Hexagonal V3Mn3Sn2 from first principles

The starting structure is that of Mn3Sn (P6_3/mmc), with half of the Mn replaced by V in one ordered arrangement.

We optimised the atoms and lattice with plane-wave PBEsol in VASP, keeping the symmetry. For comparison we relaxed it with the machine-learned potential PET-OMat-S.

Computing times, on virtual CPUs of a shared server
Method | k-points | One run
PBEsol (VASP) | 8×8×9 | 2.9 min on 4 CPUs
SCAN (VASP) | 8×8×9 | 25 min on 6 CPUs
PET-OMat-S | n/a | under 1 s on 1 CPU
One run is the wall time to compute the 8-atom cell from scratch, at fixed geometry with those k-points, plus any analysis of its bands, orbitals and charges, which differs between methods.

The density of states is a broadened average over interpolated bands, and can be 20% or more from the value at the Fermi level itself. The formation energy's elemental references include antiferromagnetic fcc Mn. Bulk V3Mn3Sn2 was computed with parallel spins. At its relaxed geometry under PBEsol, one antiparallel start ends about 25 meV per magnetic atom higher, and no other order was tried.

data_V3Mn3Sn2
_symmetry_space_group_name_H-M 'P-6m2'
_symmetry_Int_Tables_number 187
_cell_length_a 5.496
_cell_length_b 5.496
_cell_length_c 4.307
_cell_angle_alpha 90
_cell_angle_beta 90
_cell_angle_gamma 120
loop_
_atom_site_label
_atom_site_fract_x
_atom_site_fract_y
_atom_site_fract_z
V1 0.148 0.296 0
Mn1 0.3005 0.1503 0.5
Sn1 0.6667 0.3333 0
Sn2 0.3333 0.6667 0.5

Property | PBEsol | PET-OMat-S
Formation energy (eV/atom) | −0.016 | −0.005
Spin moment per atom (μB) | 0.45 | n/a
Volume per atom (Å³) | 14.08 | 14.53
Bulk modulus (GPa) | n/a | 105
Density of states at E_F (states/eV per atom) | 0.91 | n/a

It has no band gap in PBEsol, and the states at the Fermi level are mainly Mn d and V d.

At 0 K, PET-OMat-S finds no imaginary vibration in a supercell of 64 atoms.